Relaxed structures: PtS2

In a sheet of PtS2, every Pt atom was replaced by Ti, Zr, Sn or Hf. Each began in the structure of PtS2, and the atoms and the in-plane lattice relaxed within its symmetry.

A sheet of ZrS2, held on the lattice of PtS2, relaxed in PBE (GPAW):
3
Lattice="3.5741 0 0 -1.787 3.0952 0 0 0 15.4115" pbc="T T F"
S 0 2.063 6.209
Zr 0 0 7.706
S 1.787 1.032 9.202
